Relaxed structures: Ag2ZnIn

In Ag2ZnIn, every Zn atom was replaced by Al, Cu or Au. Each began in the structure of Ag2ZnIn, and the atoms and the lattice relaxed within its symmetry.

Ag2ZnIn (R3m), relaxed in PBEsol (our DFT code):
{"group": "R3m", "cell": {"a": 4.432, "c": 13.235}, "sites": [["Ag", "3a", 0, 0, 0.7838], ["Ag", "3a", 0, 0, 0.9993], ["In", "3a", 0, 0, 0.2168], ["Zn", "3a", 0, 0, 0.4217]]}

Ag2ZnIn (R3m), relaxed in WC (SIESTA):
{"group": "R3m", "cell": {"a": 4.469, "c": 12.99}, "sites": [["Ag", "3a", 0, 0, 0.7746], ["Ag", "3a", 0, 0, 0.9968], ["In", "3a", 0, 0, 0.2198], ["Zn", "3a", 0, 0, 0.4305]]}

Ag2AlIn (R3m), relaxed in PBEsol (our DFT code):
{"group": "R3m", "cell": {"a": 4.421, "c": 13.727}, "sites": [["Ag", "3a", 0, 0, 0.0009], ["Ag", "3a", 0, 0, 0.7889], ["Al", "3a", 0, 0, 0.4163], ["In", "3a", 0, 0, 0.2156]]}

Ag2AlIn (R3m), relaxed in WC (SIESTA):
{"group": "R3m", "cell": {"a": 4.454, "c": 13.742}, "sites": [["Ag", "3a", 0, 0, 0.2127], ["Ag", "3a", 0, 0, 0.9998], ["Al", "3a", 0, 0, 0.5825], ["In", "3a", 0, 0, 0.7834]]}

Ag2CuIn (F-43m), unstable to distortion according to a learned potential, relaxed in PBEsol (our DFT code):
{"group": "F-43m", "cell": {"a": 6.416}, "sites": [["Ag", "4a", 0, 0, 0], ["Ag", "4c", 0.25, 0.25, 0.25], ["Cu", "4b", 0, 0, 0.5], ["In", "4d", 0.25, 0.25, 0.75]]}

Ag2CuIn (F-43m), unstable to distortion according to a learned potential, relaxed in WC (SIESTA):
{"group": "F-43m", "cell": {"a": 6.447}, "sites": [["Ag", "4b", 0, 0, 0.5], ["Ag", "4d", 0.25, 0.25, 0.75], ["Cu", "4c", 0.25, 0.25, 0.25], ["In", "4a", 0, 0, 0]]}

Ag2AuIn (F-43m), unstable to distortion according to a learned potential, relaxed in PBEsol (our DFT code):
{"group": "F-43m", "cell": {"a": 6.587}, "sites": [["Ag", "4a", 0, 0, 0], ["Ag", "4c", 0.25, 0.25, 0.25], ["Au", "4d", 0.25, 0.25, 0.75], ["In", "4b", 0, 0, 0.5]]}

Ag2AuIn (started in F-43m), unstable to distortion according to a learned potential, relaxed in WC (SIESTA):
{"group": "R3m", "cell": {"a": 4.681, "c": 11.469}, "sites": [["Ag", "3a", 0, 0, 0.0196], ["Ag", "3a", 0, 0, 0.2696], ["Au", "3a", 0, 0, 0.5196], ["In", "3a", 0, 0, 0.7696]]}

Ag2AuIn (R3m), held on the lattice of Ag2ZnIn, relaxed in r2SCAN (our DFT code):
{"group": "R3m", "cell": {"a": 4.467, "c": 13.451}, "sites": [["Ag", "3a", 0, 0, 0.0026], ["Ag", "3a", 0, 0, 0.2058], ["Au", "3a", 0, 0, 0.5843], ["In", "3a", 0, 0, 0.7856]]}

Ag2AuIn (R3m), held on the lattice of Ag2ZnIn, relaxed in PBEsol (our DFT code):
{"group": "R3m", "cell": {"a": 4.432, "c": 13.235}, "sites": [["Ag", "3a", 0, 0, 0.0029], ["Ag", "3a", 0, 0, 0.2083], ["Au", "3a", 0, 0, 0.5819], ["In", "3a", 0, 0, 0.7853]]}
